Relaxed structures: HfZr4O10

Biaxial strain was applied to HfZr4O10 in the (001) plane. Positive strain is tensile. The atoms and the rest of the lattice relaxed, so that the only stress is the imposed one.

HfZr4O10 (I4/m), -1.5% biaxial strain in the (001) plane, relaxed in PBEsol (VASP):
{"group": "I4/m", "cell": {"a": 7.877, "c": 5.089}, "sites": [["Hf", "2b", 0, 0, 0.5], ["O", "4d", 0, 0.5, 0.25], ["O", "16i", 0.0997, 0.8011, 0.2514], ["Zr", "8h", 0.1002, 0.2997, 0]]}

HfZr4O10 (I4/m), -0.75% biaxial strain in the (001) plane, relaxed in PBEsol (VASP):
{"group": "I4/m", "cell": {"a": 7.937, "c": 5.073}, "sites": [["Hf", "2b", 0, 0, 0.5], ["O", "4d", 0, 0.5, 0.25], ["O", "16i", 0.0997, 0.8011, 0.2514], ["Zr", "8h", 0.1001, 0.2997, 0]]}

HfZr4O10 (I4/m), +0.75% biaxial strain in the (001) plane, relaxed in PBEsol (VASP):
{"group": "I4/m", "cell": {"a": 8.057, "c": 5.043}, "sites": [["Hf", "2b", 0, 0, 0.5], ["O", "4d", 0, 0.5, 0.25], ["O", "16i", 0.0997, 0.8012, 0.2513], ["Zr", "8h", 0.1, 0.2996, 0]]}

HfZr4O10 (I4/m), +1.5% biaxial strain in the (001) plane, relaxed in PBEsol (VASP):
{"group": "I4/m", "cell": {"a": 8.117, "c": 5.03}, "sites": [["Hf", "2b", 0, 0, 0.5], ["O", "4d", 0, 0.5, 0.25], ["O", "16i", 0.0997, 0.8013, 0.2513], ["Zr", "8h", 0.0999, 0.2995, 0]]}

HfZr4O10 (I4/m), +1.5% biaxial strain in the (001) plane, other dimensions held, relaxed in PBEsol (VASP):
{"group": "I4/m", "cell": {"a": 8.117, "c": 5.058}, "sites": [["Hf", "2b", 0, 0, 0.5], ["O", "4d", 0, 0.5, 0.25], ["O", "16i", 0.0997, 0.8013, 0.2513], ["Zr", "8h", 0.1, 0.2996, 0]]}
